Relaxed structures: Si3N4

In Si3N4, one N atom in 16 (site 4 of 4) was replaced by C, O or S. All runs used one cell of 28 atoms, in which the atoms and the lattice relaxed.

O substituting for N (site 4 of 4) in Si3N4 (P31c), 1 in 16, spin-polarized, relaxed in PBE (VASP):
{"group": "P3", "cell": {"a": 7.84, "c": 5.673}, "sites": [["N", "1a", 0, 0, 0.488], ["N", "1a", 0, 0, 0.9882], ["N", "1c", "2/3", "1/3", 0.142], ["N", "3d", 0.007, 0.6868, 0.7323], ["N", "3d", 0.0463, 0.3917, 0.9699], ["N", "3d", 0.3183, 0.3149, 0.234], ["N", "3d", 0.3886, 0.0436, 0.4674], ["O", "1b", "1/3", "2/3", 0.6482], ["Si", "3d", 0.0713, 0.506, 0.6997], ["Si", "3d", 0.0869, 0.8348, 0.9882], ["Si", "3d", 0.2514, 0.1651, 0.4869], ["Si", "3d", 0.5137, 0.0824, 0.1968]]}
